Trigonal Ba2PbAl from first principles

Ba2PbAl was modelled from Ba2GaAl (R3m) by replacing Ga by Pb.

We optimised the atoms and lattice with plane-wave r2SCAN in VASP, keeping the symmetry. For comparison we relaxed it with PBEsol (VASP) and the machine-learned potential PET-OMat-S.

Computing times, on virtual CPUs of a shared Intel Xeon server
Method | k-points | One run
r2SCAN (VASP) | 9×9×9 | not given
r2SCAN (GPAW) | 9×9×9 | 18 min on 4 CPUs
PBEsol (VASP) | 9×9×9 | not given
r2SCAN+D3(BJ) (GPAW) | 9×9×9 | 14 min on 6 CPUs
PET-OMat-S | n/a | under 1 s on 1 CPU
One run is the wall time to compute the 4-atom cell from scratch, at fixed geometry with those k-points, plus any analysis of its bands, orbitals and charges, which differs between methods.

The Fermi velocity is from interpolated bands, which at times puts it 10 to 20% too low. The density of states is a broadened average over interpolated bands, and can be 20% or more from the value at the Fermi level itself.

The crystal is trigonal (R3m). Its primitive cell in extended XYZ format, in Å:
4
Lattice="4.7157 0 0 -2.3578 -4.0839 0 0 2.7226 -9.3933" pbc="T T T"
Al 2.358 -1.361 -2.944
Pb 0 -2.723 -2.084
Ba 2.358 -1.361 -9.315
Ba 0 0 -4.997

Property | Method and value
Formation energy (eV/atom) | r2SCAN gives −0.390, PBEsol gives −0.287, PET-OMat-S gives −0.275
Volume per atom (Å³) | r2SCAN gives 45.22, PBEsol gives 42.86, PET-OMat-S gives 45.00
Bulk modulus (GPa) | PET-OMat-S gives 14
Density of states at E_F (states/eV per atom) | r2SCAN gives 0.69, PBEsol gives 0.77
Mean Fermi velocity (10⁵ m/s) | r2SCAN gives 3.6, PBEsol gives 3.3

It has no band gap in r2SCAN.

At 0 K, PET-OMat-S finds no imaginary vibration in a supercell of 16 atoms.